Relaxed structures: SiTe

The amount of S in SiTe was varied, by putting it in place of one Te atom in cells of 48, 24 and 16 atoms. In each cell the atoms and the lattice relaxed.

SiTe (Cmc21), relaxed in r2SCAN+D3(BJ) (our DFT code):
{"group": "Cmc2_1", "cell": {"a": 3.834, "b": 14.729, "c": 4.06}, "sites": [["Si", "4a", 0, 0.0413, 0.5038], ["Te", "4a", 0, 0.3499, 0.105]]}

S substituting for Te in SiTe (Cmc21), 4.17% S, relaxed in r2SCAN+D3(BJ) (our DFT code):
48
Lattice="-11.4487 0 0 5.7244 -7.3628 8.1183 5.7244 7.3411 8.1008" pbc="T T T"
Si -7.632 0.559 2.02
Si -3.791 0.597 2.005
Si -0.025 0.597 2.005
Te -5.719 -2.224 3.605
Te -1.908 -2.245 3.627
Te 1.903 -2.224 3.605
Si -3.807 -0.625 4.032
Si -0.009 -0.625 4.032
Si -7.632 -0.632 4.055
Te -1.908 2.201 5.625
Te -5.731 2.2 5.671
Te 1.914 2.2 5.671
Si -3.816 0.597 6.059
Si -0.001 0.597 6.059
Si 3.816 0.589 6.079
Te -3.91 5.136 7.647
Te 0.094 5.136 7.647
Te -5.721 -2.224 7.661
Te -1.908 -2.237 7.733
Te 1.905 -2.224 7.661
S 3.816 5.476 7.797
Si -3.815 -0.621 8.09
Si -0.001 -0.621 8.09
Si 3.816 -0.628 8.104
Si -1.908 6.675 8.097
Si 2.052 6.739 8.073
Si 5.581 6.739 8.073
Te -3.815 -5.202 9.702
Te -0.002 -5.202 9.702
Te 3.816 -5.126 9.711
Te -1.908 2.2 9.655
Te 1.918 2.197 9.718
Te 5.714 2.197 9.718
Si -3.815 0.6 10.113
Si -0.001 0.6 10.113
Si 3.816 0.581 10.137
Te 1.897 -2.225 11.712
Te 5.735 -2.225 11.712
Te -1.908 -2.257 11.878
Si -0.006 -0.618 12.15
Si 7.639 -0.618 12.15
Si 3.816 -0.639 12.156
Te 9.541 2.229 13.7
Te 1.92 2.174 13.793
Te 5.713 2.174 13.793
Si 3.816 0.549 14.199
Si -0.021 0.609 14.166
Si 7.653 0.609 14.166

S substituting for Te in SiTe (Cmc21), 4.17% S, relaxed in rVV10 (our DFT code):
48
Lattice="-11.6975 0 0 5.8488 -7.2702 8.2173 5.8488 7.2392 8.1909" pbc="T T T"
Si -3.872 0.599 2.033
Si -0.027 0.599 2.033
Si -7.798 0.56 2.056
Te -5.843 -2.253 3.641
Te 1.944 -2.253 3.641
Te -1.95 -2.278 3.667
Si -7.798 -0.638 4.117
Si -3.889 -0.632 4.086
Si -0.01 -0.632 4.086
Te 3.899 -4.992 5.662
Te -5.859 2.234 5.733
Te -1.95 2.236 5.684
Te 1.96 2.234 5.733
Te -3.887 -5.051 5.753
Te -0.012 -5.051 5.753
Si -3.9 0.609 6.135
Si 0.001 0.609 6.135
Si 3.899 0.597 6.165
Te -5.845 -2.255 7.743
Te 1.945 -2.255 7.743
Te -3.998 4.997 7.724
Te 0.099 4.997 7.724
Te -1.95 -2.266 7.814
S 3.899 5.351 7.883
Si -3.898 -0.626 8.188
Si -0.001 -0.626 8.188
Si 3.899 -0.637 8.21
Si -1.95 6.559 8.202
Si 2.102 6.624 8.168
Si 5.697 6.624 8.168
Te -3.898 -5.086 9.809
Te -0.002 -5.086 9.809
Te 3.899 -5.004 9.821
Te -1.95 2.228 9.76
Te 1.966 2.222 9.822
Te 5.833 2.222 9.822
Si -3.9 0.606 10.236
Si 0.001 0.606 10.236
Si 3.899 0.578 10.27
Te 1.937 -2.264 11.84
Te 5.861 -2.264 11.84
Te -1.95 -2.291 11.997
Si 3.899 -0.658 12.31
Si -0.005 -0.63 12.295
Si 7.804 -0.63 12.295
Si -0.023 0.602 14.338
Si 7.821 0.602 14.338
Si 3.899 0.538 14.379

S substituting for Te in SiTe (Cmc21), 4.17% S, relaxed in r2SCAN+D4 (our DFT code):
48
Lattice="-11.4537 0 0 5.7268 -7.4294 8.1316 5.7268 7.4071 8.1138" pbc="T T T"
Si -7.636 0.559 2.016
Si -3.792 0.599 2.003
Si -0.026 0.599 2.003
Te -1.909 -2.251 3.639
Te -5.722 -2.229 3.615
Te 1.904 -2.229 3.615
Si -3.809 -0.627 4.032
Si -0.009 -0.627 4.032
Si -7.636 -0.634 4.054
Te -1.909 2.202 5.638
Te -5.731 2.202 5.686
Te 1.914 2.202 5.686
Si -3.817 0.594 6.062
Si -0.001 0.594 6.062
Si 3.818 0.589 6.082
Te -5.724 -2.23 7.679
Te 1.906 -2.23 7.679
Te -3.913 5.2 7.664
Te 0.095 5.2 7.664
Te -1.909 -2.246 7.757
S 3.818 5.546 7.813
Si -3.816 -0.624 8.097
Si -0.002 -0.624 8.097
Si 3.818 -0.63 8.109
Si -1.909 6.742 8.102
Si 2.052 6.809 8.079
Si 5.584 6.809 8.079
Te -3.816 -5.263 9.727
Te -0.002 -5.263 9.727
Te 3.818 -5.186 9.735
Te -1.909 2.2 9.675
Te 1.917 2.199 9.743
Te 5.719 2.199 9.743
Si -3.816 0.597 10.123
Si -0.001 0.597 10.123
Si 3.818 0.581 10.146
Te 1.899 -2.228 11.737
Te 5.737 -2.228 11.737
Te -1.909 -2.263 11.913
Si -0.007 -0.619 12.165
Si 3.818 -0.639 12.169
Si 7.643 -0.619 12.165
Te 9.545 2.235 13.726
Te 1.921 2.181 13.823
Te 5.715 2.181 13.823
Si -0.02 0.612 14.183
Si 3.818 0.551 14.215
Si 7.656 0.612 14.183

S substituting for Te in SiTe (Cmc21), 4.17% S, relaxed in HSE06+D3 (VASP):
48
Lattice="-11.372 0 0 5.686 -7.496 8.0968 5.686 7.4757 8.0809" pbc="T T T"
Si -7.581 0.567 2.001
Si -3.764 0.61 1.987
Si -0.026 0.61 1.987
Te -1.895 -2.261 3.634
Te -5.682 -2.236 3.605
Te 1.891 -2.236 3.605
Si -7.581 -0.639 4.03
Si -3.781 -0.634 4.004
Si -0.009 -0.634 4.004
Te -1.895 2.203 5.623
Te -5.689 2.206 5.672
Te 1.898 2.206 5.672
Si -3.789 0.594 6.028
Si -0.002 0.594 6.028
Si 3.791 0.591 6.051
Te -3.887 5.267 7.64
Te 0.096 5.267 7.64
Te -1.895 -2.257 7.733
Te -5.685 -2.24 7.654
Te 1.895 -2.24 7.654
S 3.791 5.618 7.787
Si 2.036 6.88 8.038
Si 5.545 6.88 8.038
Si -3.789 -0.635 8.055
Si -0.001 -0.635 8.055
Si 3.791 -0.637 8.07
Si -1.895 6.808 8.062
Te -1.895 2.203 9.642
Te -3.787 -5.318 9.694
Te -0.004 -5.318 9.694
Te 3.791 -5.241 9.703
Te 1.901 2.203 9.712
Te 5.681 2.203 9.712
Si -3.788 0.599 10.072
Si -0.002 0.599 10.072
Si 3.791 0.588 10.097
Te 1.886 -2.234 11.697
Te 5.695 -2.234 11.697
Te -1.895 -2.27 11.874
Si -0.008 -0.625 12.106
Si 3.791 -0.642 12.113
Si 7.589 -0.625 12.106
Te 9.477 2.249 13.674
Te 1.909 2.194 13.775
Te 5.672 2.194 13.775
Si -0.021 0.623 14.112
Si 3.791 0.562 14.149
Si 7.602 0.623 14.112

S substituting for Te in SiTe (Cmc21), 8.33% S, relaxed in r2SCAN+D3(BJ) (our DFT code):
24
Lattice="3.7883 0.0249 -8.0913 -5.6803 -7.3702 0.0214 -5.6816 7.3714 -0.0199" pbc="T T T"
Te -1.909 2.186 -6.568
Te -5.663 2.192 -6.506
Te -3.787 -5.085 -6.437
Si -7.597 0.628 -6.096
Si -3.783 0.564 -6.09
Si 0.02 0.629 -6.099
Te -3.798 5.153 -4.554
Te -5.682 -2.224 -4.482
Te -1.88 -2.257 -4.324
Si -7.582 -0.612 -4.081
Si 0.002 -0.597 -4.07
Si -3.779 -0.622 -4.046
Te -1.896 2.267 -2.501
Te -3.763 -5.147 -2.366
Te -5.7 2.202 -2.437
Si -0.013 0.641 -2.058
Si -7.578 0.565 -2.032
Si -3.769 0.633 -2.049
Te -3.89 5.144 -0.483
Te -5.58 -2.245 -0.39
S -1.893 -1.87 -0.325
Si -5.821 6.77 -0.061
Si -7.574 -0.685 -0.018
Si -3.649 -0.606 -0.03

S substituting for Te in SiTe (Cmc21), 8.33% S, relaxed in rVV10 (our DFT code):
24
Lattice="3.8649 0.0294 -8.1837 -5.7953 -7.2884 0.0259 -5.7983 7.2908 -0.0253" pbc="T T T"
Te -1.953 2.218 -6.654
Te -5.775 2.225 -6.587
Te -3.863 -4.964 -6.511
Si -7.752 0.641 -6.165
Si -3.861 0.569 -6.153
Si 0.02 0.643 -6.167
Te -3.878 5.044 -4.617
Te -5.8 -2.255 -4.539
Te -1.916 -2.285 -4.376
Si -7.737 -0.615 -4.126
Si -3.858 -0.629 -4.086
Si 0.002 -0.597 -4.114
Te -5.819 2.234 -2.465
Te -1.937 2.303 -2.536
Te -3.835 -5.03 -2.386
Si -7.733 0.569 -2.05
Si -3.847 0.642 -2.068
Si -0.013 0.654 -2.079
Te -3.975 5.027 -0.501
Te -5.69 -2.282 -0.399
S -1.931 -1.887 -0.327
Si -5.943 6.684 -0.066
Si -7.729 -0.697 -0.013
Si -3.72 -0.612 -0.027

S substituting for Te in SiTe (Cmc21), 8.33% S, relaxed in r2SCAN+D4 (our DFT code):
24
Lattice="3.7884 0.0258 -8.1051 -5.6807 -7.4391 0.0219 -5.6838 7.4416 -0.0214" pbc="T T T"
Te -1.909 2.19 -6.574
Te -5.665 2.197 -6.509
Te -3.788 -5.15 -6.438
Si -7.6 0.631 -6.112
Si -3.784 0.566 -6.108
Si 0.02 0.63 -6.115
Te -3.801 5.219 -4.559
Te -5.684 -2.227 -4.485
Te -1.882 -2.26 -4.323
Si -7.585 -0.612 -4.095
Si -3.78 -0.622 -4.06
Si 0.001 -0.598 -4.083
Te -1.896 2.271 -2.501
Te -3.764 -5.214 -2.364
Te -5.701 2.205 -2.438
Si -3.77 0.635 -2.06
Si -0.013 0.641 -2.068
Si -7.58 0.566 -2.043
Te -3.893 5.211 -0.481
Te -5.581 -2.248 -0.384
S -1.894 -1.868 -0.324
Si -5.822 6.843 -0.068
Si -7.576 -0.685 -0.026
Si -3.651 -0.604 -0.037

S substituting for Te in SiTe (Cmc21), 8.33% S, relaxed in HSE06+D3 (VASP):
24
Lattice="3.7706 0.0285 -8.0838 -5.6516 -7.5166 0.0252 -5.6551 7.5194 -0.0227" pbc="T T T"
Te -1.896 2.192 -6.551
Te -5.635 2.201 -6.483
Te -3.769 -5.221 -6.404
Si -7.561 0.638 -6.098
Si -3.764 0.57 -6.1
Si 0.022 0.634 -6.104
Te -5.654 -2.228 -4.465
Te -3.78 5.292 -4.535
Te -1.872 -2.265 -4.304
Si -7.546 -0.614 -4.089
Si -3.759 -0.625 -4.058
Si 0.001 -0.604 -4.079
Te -1.885 2.275 -2.488
Te -5.672 2.209 -2.425
Te -3.745 -5.289 -2.347
Si -3.75 0.64 -2.064
Si -0.013 0.645 -2.07
Si -7.541 0.571 -2.043
Te -3.877 5.288 -0.473
Te -5.55 -2.249 -0.374
S -1.884 -1.865 -0.318
Si -5.793 6.922 -0.075
Si -7.537 -0.689 -0.034
Si -3.632 -0.603 -0.044

S substituting for Te in SiTe (Cmc21), 12.5% S, relaxed in r2SCAN+D3(BJ) (our DFT code):
16
Lattice="-0.0018 0.0242 -8.0796 -1.8789 -7.4087 4.0587 -7.5194 0.0121 -4.0415" pbc="T T T"
Te -5.538 -2.195 -8.575
Si -7.493 -0.631 -8.108
Si -3.615 -0.59 -8.134
Te -7.533 -5.17 -6.381
Si -5.619 -6.773 -6.102
Te -5.744 -2.221 -4.529
Te -1.882 -2.296 -4.322
Si -7.661 -0.611 -4.079
Si -3.792 -0.644 -4.083
Te -3.756 -5.162 -2.456
Te -7.517 -5.185 -2.357
Si -5.623 -6.807 -2.042
Si -1.898 -6.813 -2.027
S -1.88 -1.916 -0.241
Te -3.75 -5.17 1.503
Si -1.899 -6.807 1.998

S substituting for Te in SiTe (Cmc21), 12.5% S, relaxed in rVV10 (our DFT code):
16
Lattice="0.0009 0.0341 -8.1702 -1.9163 -7.3239 4.1141 -7.6696 0.0189 -4.0842" pbc="T T T"
Te -5.644 -2.22 -8.662
Si -7.639 -0.626 -8.185
Si -3.681 -0.585 -8.227
Te -3.819 -5.01 -6.627
Te -7.682 -5.044 -6.464
Si -5.727 -6.667 -6.163
Te -5.864 -2.256 -4.569
Te -1.918 -2.322 -4.391
Si -7.817 -0.613 -4.111
Si -3.871 -0.647 -4.132
Te -3.825 -5.027 -2.452
Te -7.67 -5.066 -2.4
Si -5.731 -6.705 -2.056
Si -1.935 -6.715 -2.028
S -1.918 -1.934 -0.253
Si -1.937 -6.716 2.043

S substituting for Te in SiTe (Cmc21), 12.5% S, relaxed in r2SCAN+D4 (our DFT code):
16
Lattice="-0.0004 0.0236 -8.0934 -1.8811 -7.4704 4.0652 -7.5228 0.0113 -4.0471" pbc="T T T"
Te -5.539 -2.2 -8.588
Si -3.617 -0.59 -8.151
Si -7.496 -0.634 -8.126
Te -7.536 -5.23 -6.382
Si -5.623 -6.837 -6.117
Te -5.747 -2.223 -4.535
Te -1.881 -2.302 -4.319
Si -7.664 -0.61 -4.089
Si -3.793 -0.647 -4.095
Te -3.759 -5.222 -2.46
Te -7.521 -5.245 -2.35
Si -5.626 -6.87 -2.05
Si -1.899 -6.874 -2.035
S -1.881 -1.915 -0.235
Te -3.754 -5.231 1.506
Si -1.9 -6.869 1.995
